RbNiCrF6 (Imma)

The starting structure is Materials Project mp-1219589.

VASP relaxed the atoms and the lattice in PBE+U, with PBE PAW potentials (F, Cr_pv, Ni_pv, Rb_sv), a 520 eV cutoff, Gaussian smearing of 0.05 eV, U = 3.7 eV on Cr d, U = 6.2 eV on Ni d and 4×4×4 k-points along the computed cell's own vectors. r2SCAN was run once at that geometry, with no U, from the same starting spins. Its potential for Cr has the 3p shell in the core. The spins are collinear and spin–orbit coupling is left out, so no moment has an orbital part. An atom's moment is the part within a sphere round it, so the atoms' moments needn't add up to the cell's. In a test, such moments on V to Ni lay typically 0.2 to 0.4 μB from measured ordered moments. In a test, a search of spin orders like the one below ended with antiparallel spins for three in four known antiferromagnets, and with parallel ones for seven in eight ferromagnets.

Computing times, on virtual CPUs of a shared Intel Xeon server
Method | k-points | Work | Runs | Total CPU time
PBE+U (VASP) | 4×4×4 | 1 cell of 18 atoms, relaxed | 6 | 4.8 h
r2SCAN (VASP) | 4×4×4 | 1 cell of 18 atoms, fixed geometry | 1 | 2.5 h
A total includes any relaxation, mostly from another method's geometry, and further runs for band edges, spin states, other properties or references, whose cells and meshes can differ.

The PBE+U formation energy is against the pure elements, each relaxed by the same method but with no U on Cr or Ni. It includes the fitted corrections of Wang et al. (2021) that the Materials Project uses: −0.462 eV for each F, −1.999 eV for each Cr and −2.541 eV for each Ni. In a test on known compounds, such values lay typically 0.05 eV per atom from measured enthalpies, and over 0.18 in one case of ten. It doesn't show whether the crystal is stable against other compounds.

The crystal is orthorhombic (Imma). Its 18-atom cell in fractional coordinates:
a, b, c = 7.352, 7.352, 7.352 Å; α, β, γ = 120.55°, 119.72°, 89.77°
F 0.3139 0.5639 0.75
F 0.9242 0.1742 0.75
F 0.3295 0.1846 0.7603
F 0.9243 0.5692 0.7397
F 0.3295 0.5692 0.1448
F 0.9243 0.1846 0.3552
F 0.6861 0.4361 0.25
F 0.0758 0.8258 0.25
F 0.6705 0.8154 0.2397
F 0.0757 0.4308 0.2603
F 0.6705 0.4308 0.8552
F 0.0757 0.8154 0.6448
Cr 0 0.5 0.5
Cr 0.5 0.5 0
Ni 0 0.5 0
Ni 0 0 0.5
Rb 0.359 0.109 0.25
Rb 0.641 0.891 0.75

Spin moments in μB, in the same order of atoms:
PBE+U: 0.00 0.00 −0.02 0.02 0.02 −0.02 0.00 0.00 −0.02 0.02 0.02 −0.02 2.90 −2.90 1.84 −1.84 0.00 0.00
r2SCAN: 0.00 0.00 −0.04 0.04 0.02 −0.02 0.00 0.00 −0.04 0.04 0.02 −0.02 2.86 −2.86 1.76 −1.76 0.00 0.00

Property | Method and value
Net spin moment of the 18-atom cell | PBE+U gives 0.00 μB, r2SCAN gives 0.00 μB
Formation energy | PBE+U gives −2.869 eV/atom
Volume | PBE+U gives 15.58 Å³ per atom

In PBE+U the state given has antiparallel spins that cancel, and a gap at the computed k-points. Its spins started with sizes of 4 μB on Cr and 3 μB on Ni. The crystal was first relaxed from a start with parallel spins, and two other patterns of signs were then tried at that geometry. The lower lay 2 meV per atom of Cr or Ni below the first state, so it was relaxed in its turn and is the one given. The first had parallel spins, with a net moment of 10.00 μB for this cell. So small a difference leaves the true order open. The relaxation kept the symmetry of the atoms and their starting spins. Any distortions of under 0.02 Å were then averaged out.